Tetragonal WCoGe2Si2 from first principles

WCoGe2Si2 was modelled from WMoGe2Si2 (P4/mmm; itself made from WMoSi4 by substitution) by replacing Mo by Co.

How was it computed?
We optimised the atoms and lattice with plane-wave PBEsol in VASP, keeping the symmetry. For comparison we relaxed it with the machine-learned potential MACE-MPA-0.

Computing times, on virtual CPUs of a shared server
Method | k-points | One run
PBEsol (VASP) | 12×12×5 | not given
r2SCAN (GPAW) | 12×12×5 | 4.5 min on 2 CPUs
MACE-MPA-0 | n/a | under 1 s on 1 CPU
One run is the wall time to compute the 6-atom cell from scratch, at fixed geometry with those k-points, plus any analysis of its bands, orbitals and charges, which differs between methods.

The properties listed below are for a state with no moment on Co. The plasma energy is the unscreened one, from the bands' slopes on the Fermi surface, which was sampled on a fine grid of its own, and not on the k-mesh. It is not the plasmon's energy, which is shifted by transitions between bands. Among metals that have been measured, Drude fits to optical data mostly come within 10% of such values for simple and noble metals. They are up to about 40% lower for transition metals and their compounds, and lower still for strongly correlated ones. The mean over directions is a root mean square. Spin-orbit coupling can matter with W: in tests on metals with 5d elements, it lowered the plasma energy by 5% typically and 17% at most. The product ρλ of resistivity and mean free path follows from the Fermi surface alone, which was sampled on a fine grid of its own, and not on the k-mesh. It assumes one mean free path λ for all electrons, and gives neither ρ nor λ by itself. The smaller it is, the less resistivity a thin film's or wire's surfaces add. As a guide to real films it is rough: among metals that have been measured, fits to resistivity against thickness match it for some, and are larger for most, at times tenfold. The mean over directions is a harmonic one. Spin-orbit coupling can matter with W: in tests on W and Pt, it raised ρλ by 10 to 25%.

Where are the atoms?
The crystal is tetragonal (P4/mmm). Its primitive cell in POSCAR format:
WCoGe2Si2
1.0
3.2327 0 0
0 3.2327 0
0 0 7.6817
Si Ge Co W
2 2 1 1
Direct
0 0 0.6697
0 0 0.3303
0.5 0.5 0.156
0.5 0.5 0.844
0 0 0
0.5 0.5 0.5

What does the calculation predict?
Formation energy (eV/atom): PBEsol gives −0.131, MACE-MPA-0 gives −0.025
Volume per atom (Å³): PBEsol gives 13.38, MACE-MPA-0 gives 13.58
Drude plasma energy (mean over directions), in eV: PBEsol gives 4.43
Resistivity times mean free path, ρλ (mean over directions), in 10⁻¹⁶ Ω m²: PBEsol gives 17.1

It has no band gap in PBEsol, and the states at the Fermi level are mainly Co d and W d.

What is known of its stability?
At 0 K, PBEsol in the program GPAW finds no imaginary vibration at the zone centre.